Relaxed structures: Zr2CN

In Zr2CN, every Zr atom was replaced by Ti, Nb or Hf. Each began in the structure of Zr2CN, and the atoms and the lattice relaxed within its symmetry.

Nb2CN (P4/mmm), unstable to distortion according to a learned potential, relaxed in PBEsol (VASP):
{"group": "P4/mmm", "cell": {"a": 3.118, "c": 4.42}, "sites": [["C", "1d", 0.5, 0.5, 0.5], ["N", "1a", 0, 0, 0], ["Nb", "1b", 0, 0, 0.5], ["Nb", "1c", 0.5, 0.5, 0]]}

Nb2CN (P4/mmm), unstable to distortion according to a learned potential, relaxed in LDA (Quantum ESPRESSO):
{"group": "P4/mmm", "cell": {"a": 3.103, "c": 4.396}, "sites": [["C", "1d", 0.5, 0.5, 0.5], ["N", "1a", 0, 0, 0], ["Nb", "1b", 0, 0, 0.5], ["Nb", "1c", 0.5, 0.5, 0]]}

Hf2CN (P4/mmm), relaxed in PBE (CP2K):
{"group": "P4/mmm", "cell": {"a": 3.23, "c": 4.569}, "sites": [["C", "1d", 0.5, 0.5, 0.5], ["Hf", "1b", 0, 0, 0.5], ["Hf", "1c", 0.5, 0.5, 0], ["N", "1a", 0, 0, 0]]}

Ti2CN (P4/mmm), held on the lattice of Zr2CN, relaxed in PBEsol (VASP):
{"group": "P4/mmm", "cell": {"a": 3.262, "c": 4.615}, "sites": [["C", "1d", 0.5, 0.5, 0.5], ["N", "1a", 0, 0, 0], ["Ti", "1b", 0, 0, 0.5], ["Ti", "1c", 0.5, 0.5, 0]]}

Ti2CN (P4/mmm), held on the lattice of Zr2CN, relaxed in LDA (Quantum ESPRESSO):
{"group": "P4/mmm", "cell": {"a": 3.242, "c": 4.584}, "sites": [["C", "1d", 0.5, 0.5, 0.5], ["N", "1a", 0, 0, 0], ["Ti", "1b", 0, 0, 0.5], ["Ti", "1c", 0.5, 0.5, 0]]}
